Monoclinic YAu3Ga2 from first principles

The starting structure is a calculated one from the Alexandria database (agm003410667).

Structure relaxed by r2SCAN in our DFT code. Also run on that structure: the hybrid HSE06 (our DFT code). Relaxed separately: PBEsol (our DFT code) and the machine-learned potential MACE-MPA-0.

Computing times, on virtual CPUs of a shared AMD EPYC server
Method | k-points | One run
r2SCAN (our DFT code) | 8×8×5 | 2.5 min on 2 CPUs
r2SCAN (VASP) | 8×8×5 | not given
PBEsol (our DFT code) | 8×8×5 | 2.4 min on 2 CPUs
TM (VASP) | 8×8×5 | not given
HSE06 (our DFT code) | 8×8×5 | 81 s on 16 CPUs
MACE-MPA-0 | n/a | under 1 s on 1 CPU
One run is the wall time to compute the 12-atom cell from scratch, at fixed geometry with those k-points, plus any analysis of its bands, orbitals and charges, which differs between methods.

HSE06 tends to make a metal's bands too wide and its moments too large, so a GGA is often nearer to measurement. The density of states is a broadened average over interpolated bands, and can be 20% or more from the value at the Fermi level itself.

data_YAu3Ga2
_symmetry_space_group_name_H-M 'C2/m'
_symmetry_Int_Tables_number 12
_cell_length_a 15.93
_cell_length_b 4.457
_cell_length_c 6.642
_cell_angle_alpha 90
_cell_angle_beta 105.71
_cell_angle_gamma 90
loop_
_atom_site_label
_atom_site_fract_x
_atom_site_fract_y
_atom_site_fract_z
Ga1 0.2278 0 0.6669
Ga2 0.4889 0 0.1952
Y1 0.1207 0 0.1766
Au1 0.0657 0 0.6987
Au2 0.3104 0 0.0529
Au3 0.3602 0 0.4982

At 0 K, MACE-MPA-0 finds no imaginary vibration in a supercell of 24 atoms.

Property | Method and value
Formation energy (eV/atom) | r2SCAN gives −0.588, PBEsol gives −0.580, MACE-MPA-0 gives −0.546
Volume per atom (Å³) | r2SCAN gives 18.91, PBEsol gives 18.44, MACE-MPA-0 gives 19.51
Bulk modulus (GPa) | MACE-MPA-0 gives 89
Density of states within 0.4 eV of E_F (states/eV per atom) | r2SCAN gives 0.33, HSE06 gives 0.28, PBEsol gives 0.35

It has no band gap in r2SCAN. It has none in HSE06 either.